Relaxed structures: In5Sn2Bi4

One point defect at a time was put into In5Sn2Bi4: In vacancy (site 2 of 3); In vacancy (site 3 of 3). The perfect cell has 33 atoms. Its lattice was held, and the atoms relaxed.

A neutral In vacancy (site 2 of 3) in In5Sn2Bi4 (P2/m), 33-atom cell, relaxed in PBEsol:
32
Lattice="8.3424 0 -0.0166 0 10.0737 0 -0.5684 0 10.955" pbc="T T T"
In 0.139 0 0.153
Bi 2.844 5.037 0.681
Bi 2.811 1.668 1.196
Bi 2.811 8.405 1.196
In 5.719 3.449 1.918
In 5.719 6.625 1.918
In 6.049 0 1.959
In 0.422 3.445 3.034
In 0.422 6.628 3.034
Sn 3.435 0 3.952
Sn 3.324 3.421 3.971
Sn 3.324 6.653 3.971
Bi 6.596 1.677 4.656
Bi 6.596 8.396 4.656
Bi 6.5 5.037 5.006
Bi 1.243 1.627 5.906
Bi 1.243 8.446 5.906
Bi 1.13 5.037 6.436
Sn 4.547 0 6.956
Sn 4.35 3.252 6.957
Sn 4.35 6.822 6.957
In 7.29 3.145 7.87
In 7.29 6.929 7.87
In 7.369 0 8.037
In 2.05 0 8.94
In 1.967 3.177 9.033
In 1.967 6.897 9.033
Bi 4.969 5.037 9.673
Bi 4.88 1.631 10.072
Bi 4.88 8.442 10.072
In 7.718 3.367 10.936
In 7.718 6.706 10.936

A neutral In vacancy (site 3 of 3) in In5Sn2Bi4 (P2/m), 33-atom cell, relaxed in PBEsol:
32
Lattice="8.3424 0 -0.0166 0 10.0737 0 -0.5684 0 10.955" pbc="T T T"
In 0.034 0 0.025
Bi 2.856 1.626 0.728
Bi 2.856 8.448 0.728
Bi 2.8 5.037 1.275
In 5.792 0 1.895
In 5.732 3.196 1.915
In 5.732 6.878 1.915
In 0.463 3.163 3
In 0.463 6.911 3
In 0.42 0 3.137
Sn 3.355 0 3.859
Sn 3.37 3.219 3.997
Sn 3.37 6.855 3.997
Bi 6.686 5.037 4.541
Bi 6.552 1.663 4.994
Bi 6.552 8.411 4.994
Bi 1.297 5.037 5.938
Bi 1.237 1.664 6.334
Bi 1.237 8.41 6.334
Sn 4.309 0 6.953
Sn 4.396 3.436 6.978
Sn 4.396 6.637 6.978
In 7.317 3.466 7.875
In 7.317 6.608 7.875
In 7.378 0 7.977
In 2.01 3.435 9.022
In 2.01 6.639 9.022
Bi 4.913 1.671 9.776
Bi 4.913 8.403 9.776
Bi 4.868 5.037 10.225
In -0.567 3.371 10.932
In -0.567 6.703 10.932
